Ba2Pd3HgAs4 (Pmmm)

This crystal was modelled from Ba2Pd3AgAs4 (Pmmm; itself made from BaPd2As2 by substitution) by replacing Ag by Hg.

Structure relaxed by PBE in the program VASP. Relaxed separately: the machine-learned potential SevenNet-l3i5.

Computing times, on virtual CPUs of a shared server
Method | k-points | One run
PBE (VASP) | 7×7×3 | 3.5 min on 2 CPUs
SevenNet-l3i5 | n/a | under 1 s on 1 CPU
One run is the wall time to compute the 10-atom cell from scratch, at fixed geometry with those k-points, plus any analysis of its bands, orbitals and charges, which differs between methods.

The density of states is a broadened average over interpolated bands, and can be 20% or more from the value at the Fermi level itself.

Property | PBE | SevenNet-l3i5
Formation energy (eV/atom) | −0.641 | −0.660
Volume per atom (Å³) | 23.53 | 23.81
Bulk modulus (GPa) | n/a | 42
Density of states at E_F (states/eV per atom) | 0.34 | n/a

It has no band gap in PBE, and the states at the Fermi level are mainly Pd d and As p.

At 0 K, SevenNet-l3i5 finds it unstable, with imaginary vibration at the zone centre (down to 39i cm⁻¹).

The crystal is orthorhombic, Pmmm (No. 47), with a = 4.295 Å, b = 4.581 Å, c = 11.960 Å. Its sites are As 2t (1/2, 1/2, 0.1146), 2t (1/2, 1/2, 0.3689); Pd 1b (1/2, 0, 0), 1e (0, 1/2, 0), 1g (0, 1/2, 1/2); Hg 1d (1/2, 0, 1/2); Ba 2q (0, 0, 0.2337).